Cd3S2O (Cc)

Cd3S2O was built from CdO (Cmc21) by replacing 66.7% of the O by S in an ordered pattern.

Method
The geometry is from HSE06 (VASP, 520 eV cutoff) under symmetry constraints. Values from r2SCAN (VASP) and the machine-learned potential MACE-MPA-0 follow a separate relaxation.

Computing times, on virtual CPUs of a shared Intel Xeon server
Method | k-points | One run
HSE06 (VASP) | 3×3×3 | 15 min on 16 CPUs
r2SCAN (VASP) | 5×5×5 | 4.4 min on 4 CPUs
HSEsol (VASP) | 3×3×3 | 6.2 min on 16 CPUs
MACE-MPA-0 | n/a | under 1 s on 1 CPU
One run is the wall time to compute the 12-atom cell from scratch, at fixed geometry with those k-points, plus any analysis of its bands, orbitals and charges, which differs between methods. Semilocal runs correct the energies, forces and stresses of HSE06 (VASP) for a coarse k-mesh, and a single run's time leaves them out.

The formation energy's elemental references include the S8 molecule. The HSE06 k-mesh is coarse, which can put its gap about 0.05 eV off.

Structure
{"space_group": "Cc (No. 9)", "abc_angstrom": [11.89, 6.955, 7.468], "angles": [90, 121.32, 90], "sites": [["S", "4a", 0.2817, 0.0935, 0.5829], ["S", "4a", 0.453, 0.4061, 0.1268], ["O", "4a", 0.1199, 0.4235, 0.1115], ["Cd", "4a", 0.4289, 0.0743, 0.9762], ["Cd", "4a", 0.0882, 0.1143, 0.0292], ["Cd", "4a", 0.2257, 0.4456, 0.4653]]}

Properties
Property | Method and value
Band gap (eV) | HSE06 gives 1.60, r2SCAN gives 0.98
Formation energy (eV/atom) | HSE06 gives −0.809, r2SCAN gives −0.898, MACE-MPA-0 gives −0.787
Volume per atom (Å³) | HSE06 gives 21.98, r2SCAN gives 21.83, MACE-MPA-0 gives 22.58
Bulk modulus (GPa) | MACE-MPA-0 gives 62

In HSE06 the gap is direct in this ordered cell; the conduction edge is mainly Cd s and S s. LDA in the program VASP disagrees on the band gap, giving 0.33 eV. vdW-DF3-opt1 typically makes a semiconductor's gap 1.2 eV too narrow. VdW-DF3-opt1 in the program Quantum ESPRESSO disagrees on the band gap, giving 0.36 eV.

Stability
At 0 K, MACE-MPA-0 finds no imaginary vibration in a supercell of 24 atoms. Its HSE06 energy of mixing from CdO and CdS in the P63mc structure is +34 meV/atom.